Relaxed structures: CaGeSeO6

In CaGeSeO6, every Ge atom was replaced by Si, Sn or Pb. Each began in the structure of CaGeSeO6, and the atoms and the lattice relaxed within its symmetry.

CaGeSeO6 (P312), relaxed in r2SCAN (our DFT code):
{"group": "P312", "cell": {"a": 4.871, "c": 5.08}, "sites": [["Ca", "1a", 0, 0, 0], ["Ge", "1d", "1/3", "2/3", 0.5], ["O", "6l", 0.3824, 0.0131, 0.7028], ["Se", "1f", "2/3", "1/3", 0.5]]}

CaGeSeO6 (P312), relaxed in r2SCAN+rVV10 (our DFT code):
{"group": "P312", "cell": {"a": 4.862, "c": 5.043}, "sites": [["Ca", "1a", 0, 0, 0], ["Ge", "1d", "1/3", "2/3", 0.5], ["O", "6l", 0.3822, 0.013, 0.7043], ["Se", "1f", "2/3", "1/3", 0.5]]}

CaGeSeO6 (P312), relaxed in HISS+SOC (our DFT code):
{"group": "P312", "cell": {"a": 4.826, "c": 5.073}, "sites": [["Ca", "1a", 0, 0, 0], ["Ge", "1d", "1/3", "2/3", 0.5], ["O", "6l", 0.384, 0.0156, 0.6985], ["Se", "1f", "2/3", "1/3", 0.5]]}

CaGeSeO6 (P312), relaxed in LDA (CP2K):
{"group": "P312", "cell": {"a": 4.854, "c": 5.006}, "sites": [["Ca", "1a", 0, 0, 0], ["Ge", "1d", "1/3", "2/3", 0.5], ["O", "6l", 0.3804, 0.0087, 0.7069], ["Se", "1f", "2/3", "1/3", 0.5]]}

CaSiSeO6 (P312), relaxed in r2SCAN+rVV10 (our DFT code):
{"group": "P312", "cell": {"a": 4.726, "c": 5.062}, "sites": [["Ca", "1a", 0, 0, 0], ["O", "6l", 0.0023, 0.3797, 0.6983], ["Se", "1f", "2/3", "1/3", 0.5], ["Si", "1d", "1/3", "2/3", 0.5]]}

CaSiSeO6 (P312), relaxed in HISS+SOC (our DFT code):
{"group": "P312", "cell": {"a": 4.69, "c": 5.09}, "sites": [["Ca", "1a", 0, 0, 0], ["O", "6l", 0.3794, 0.001, 0.6934], ["Se", "1f", "2/3", "1/3", 0.5], ["Si", "1d", "1/3", "2/3", 0.5]]}

CaSnSeO6 (P312), relaxed in r2SCAN+rVV10 (our DFT code):
{"group": "P312", "cell": {"a": 5.11, "c": 4.957}, "sites": [["Ca", "1a", 0, 0, 0], ["O", "6l", 0.3873, 0.0359, 0.7112], ["Se", "1f", "2/3", "1/3", 0.5], ["Sn", "1d", "1/3", "2/3", 0.5]]}

CaSnSeO6 (P312), relaxed in HISS+SOC (our DFT code):
{"group": "P312", "cell": {"a": 5.071, "c": 4.997}, "sites": [["Ca", "1a", 0, 0, 0], ["O", "6l", 0.3896, 0.0377, 0.7046], ["Se", "1f", "2/3", "1/3", 0.5], ["Sn", "1d", "1/3", "2/3", 0.5]]}

CaPbSeO6 (P312), relaxed in r2SCAN+rVV10 (our DFT code):
{"group": "P312", "cell": {"a": 5.251, "c": 4.905}, "sites": [["Ca", "1a", 0, 0, 0], ["O", "6l", 0.3903, 0.0493, 0.7157], ["Pb", "1d", "1/3", "2/3", 0.5], ["Se", "1f", "2/3", "1/3", 0.5]]}

CaPbSeO6 (P312), relaxed in HISS+SOC (our DFT code):
{"group": "P312", "cell": {"a": 5.195, "c": 4.956}, "sites": [["Ca", "1a", 0, 0, 0], ["O", "6l", 0.3923, 0.0489, 0.708], ["Pb", "1d", "1/3", "2/3", 0.5], ["Se", "1f", "2/3", "1/3", 0.5]]}

CaPbSeO6 (P312), relaxed in LDA (CP2K):
{"group": "P312", "cell": {"a": 5.204, "c": 4.881}, "sites": [["Ca", "1a", 0, 0, 0], ["O", "6l", 0.3885, 0.0427, 0.7184], ["Pb", "1d", "1/3", "2/3", 0.5], ["Se", "1f", "2/3", "1/3", 0.5]]}

CaSiSeO6 (P312), held on the lattice of CaGeSeO6, relaxed in r2SCAN (our DFT code):
{"group": "P312", "cell": {"a": 4.871, "c": 5.08}, "sites": [["Ca", "1a", 0, 0, 0], ["O", "6l", 0.0019, 0.3836, 0.6974], ["Se", "1f", "2/3", "1/3", 0.5], ["Si", "1d", "1/3", "2/3", 0.5]]}

CaSiSeO6 (P312), held on the lattice of CaGeSeO6, relaxed in PBEsol (our DFT code):
{"group": "P312", "cell": {"a": 4.883, "c": 5.063}, "sites": [["Ca", "1a", 0, 0, 0], ["O", "6l", 0.0027, 0.3837, 0.6995], ["Se", "1f", "2/3", "1/3", 0.5], ["Si", "1d", "1/3", "2/3", 0.5]]}

CaSiSeO6 (P312), held on the lattice of CaGeSeO6, relaxed in r2SCAN+rVV10 (our DFT code):
{"group": "P312", "cell": {"a": 4.862, "c": 5.043}, "sites": [["Ca", "1a", 0, 0, 0], ["O", "6l", 0.002, 0.3834, 0.6988], ["Se", "1f", "2/3", "1/3", 0.5], ["Si", "1d", "1/3", "2/3", 0.5]]}

CaSiSeO6 (P312), held on the lattice of CaGeSeO6, relaxed in HSE06 (our DFT code):
{"group": "P312", "cell": {"a": 4.858, "c": 5.094}, "sites": [["Ca", "1a", 0, 0, 0], ["O", "6l", 0.3833, 0.0003, 0.6952], ["Se", "1f", "2/3", "1/3", 0.5], ["Si", "1d", "1/3", "2/3", 0.5]]}

CaSiSeO6 (P312), held on the lattice of CaGeSeO6, relaxed in HISS+SOC (our DFT code):
{"group": "P312", "cell": {"a": 4.826, "c": 5.073}, "sites": [["Ca", "1a", 0, 0, 0], ["O", "6l", 0.3841, 0.0019, 0.6935], ["Se", "1f", "2/3", "1/3", 0.5], ["Si", "1d", "1/3", "2/3", 0.5]]}
